Relaxed structures: K2ThAu2Te4

Films of K2ThAu2Te4 were cut with (010) or (100) faces. Each has the bulk's composition, and bare surfaces. Indices refer to the conventional cell of the ordered crystal (C2/m). The in-plane lattice was held at the bulk's, and all atoms relaxed.

The (010) surface of K2ThAu2Te4 (C2/m), 9.1 Å film, relaxed in HSE06:
36
Lattice="16.3612 -0.3054 0 -0.4276 8.4151 0 0 0 19.8117" pbc="T T F"
Te 10.756 3.562 6.016
Te 5.178 4.547 6.016
Te 16.133 1.873 6.177
Te -0.199 6.236 6.177
K 10.375 0.211 7.017
K 5.558 7.899 7.017
Au 13.897 0.942 7.092
Th 7.967 4.055 7.138
Au 2.037 7.168 7.092
K 1.905 3.971 8.186
K 14.029 4.139 8.186
Th 0 0 8.336
Te 3.315 0.586 8.747
Au 10.74 3.746 8.663
Au 5.193 4.364 8.663
Te 12.619 7.523 8.747
Te 7.949 1.793 9.056
Te 7.984 6.317 9.056
Te 0.017 2.262 10.756
Te 15.916 5.847 10.756
Au 13.588 0.003 11.149
Te 4.652 3.468 11.064
Te 11.282 4.641 11.064
Au 2.346 8.106 11.149
Th 7.967 4.055 11.476
K 6.062 0.084 11.626
K 9.871 8.026 11.626
Th 0 0 12.674
Au 10.431 2.808 12.72
Au 5.502 5.302 12.72
K 13.953 3.539 12.795
K 1.981 4.571 12.795
Te 8.195 1.876 13.635
Te 7.738 6.233 13.635
Te 13.572 0.187 13.795
Te 2.362 7.922 13.795

The (010) surface of K2ThAu2Te4 (C2/m), 9.1 Å film, relaxed in PBEsol:
36
Lattice="15.8355 -0.9015 0 -0.7285 8.1619 0 0 0 19.8117" pbc="T T F"
Te 10.474 3.334 6.206
Te 4.633 3.926 6.206
Te 0.016 2.169 6.332
Te 15.091 5.091 6.332
K 10.161 -0.037 6.781
K 4.946 7.297 6.781
Th 7.553 3.63 6.893
Au 13.562 0.287 7.037
Au 1.545 6.974 7.037
Th 0 0 8.498
K 13.293 3.197 8.476
K 1.814 4.063 8.476
Te 3.324 0.487 8.763
Te 11.783 6.773 8.763
Te 7.534 1.409 8.871
Au 9.868 3.005 8.868
Au 5.239 4.256 8.868
Te 7.573 5.851 8.871
Au 13.521 -0.276 10.944
Te 0.02 2.221 10.94
Te 15.087 5.039 10.94
Au 1.586 7.536 10.944
Te 4.23 3.143 11.049
Te 10.877 4.118 11.049
K 10.096 -0.469 11.336
Th 7.553 3.63 11.314
K 5.011 7.729 11.336
Au 9.827 2.442 12.774
Au 5.28 4.818 12.774
Th 0 0 12.919
K 13.228 2.766 13.031
K 1.879 4.495 13.031
Te 7.537 1.461 13.48
Te 7.57 5.8 13.48
Te 12.915 -0.606 13.606
Te 2.192 7.866 13.606

The (010) surface of K2ThAu2Te4 (C2/m), 9.1 Å film, relaxed in r2SCAN:
36
Lattice="16.1712 -0.5985 0 -0.5734 8.4145 0 0 0 19.8117" pbc="T T F"
Te 10.601 3.45 6.023
Te 4.997 4.366 6.023
Te 15.977 1.58 6.122
Te -0.38 6.236 6.122
K 10.253 0.109 7.004
K 5.345 7.707 7.004
Au 13.747 0.662 7.077
Au 1.851 7.154 7.077
Th 7.799 3.908 7.171
K 13.783 3.78 8.205
K 1.815 4.036 8.205
Th 0 0 8.315
Te 3.334 0.552 8.733
Au 10.541 3.573 8.681
Au 5.057 4.243 8.681
Te 12.264 7.264 8.733
Te 7.815 1.629 9.09
Te 7.783 6.187 9.09
Te -0.016 2.279 10.722
Te 15.614 5.537 10.722
Au 13.429 -0.263 11.131
Te 4.465 3.356 11.078
Te 11.133 4.46 11.078
Au 2.168 8.079 11.131
Th 7.799 3.908 11.497
K 5.984 -0.128 11.607
K 9.614 7.944 11.607
Th 0 0 12.641
Au 10.223 2.647 12.735
Au 5.375 5.169 12.735
K 13.718 3.201 12.808
K 1.88 4.615 12.808
Te 7.993 1.729 13.69
Te 7.605 6.087 13.69
Te 13.369 -0.141 13.788
Te 2.229 7.957 13.788

The (100) surface of K2ThAu2Te4 (C2/m), 8.1 Å film, relaxed in HSE06:
9
Lattice="8.4394 0 0 0 4.5868 0 0 0 19.3727" pbc="T T F"
Te 3.174 2.293 6.556
Au 4.305 0 7.347
K 8.294 2.293 7.575
Te 6.18 0 9.333
Th 3.935 2.293 9.686
Te 1.691 0 10.04
K 8.016 2.293 11.798
Au 3.566 0 12.026
Te 4.697 2.293 12.816

The (100) surface of K2ThAu2Te4 (C2/m), 8.1 Å film, relaxed in PBEsol:
9
Lattice="8.182 0 0 0 4.5406 0 0 0 19.3727" pbc="T T F"
Te 3.121 2.27 6.535
Au 4.201 0 7.416
K 7.986 2.27 7.54
Te 6.052 0 9.398
Th 3.815 2.27 9.686
Te 1.579 0 9.974
K 7.826 2.27 11.833
Au 3.429 0 11.957
Te 4.51 2.27 12.838

The (100) surface of K2ThAu2Te4 (C2/m), 8.1 Å film, relaxed in r2SCAN:
9
Lattice="8.4387 0 0 0 4.5809 0 0 0 19.3727" pbc="T T F"
Te 3.201 2.29 6.526
Au 4.316 0 7.364
K 8.301 2.29 7.572
Te 6.206 0 9.338
Th 3.935 2.29 9.686
Te 1.664 0 10.035
K 8.007 2.29 11.801
Au 3.554 0 12.009
Te 4.669 2.29 12.846
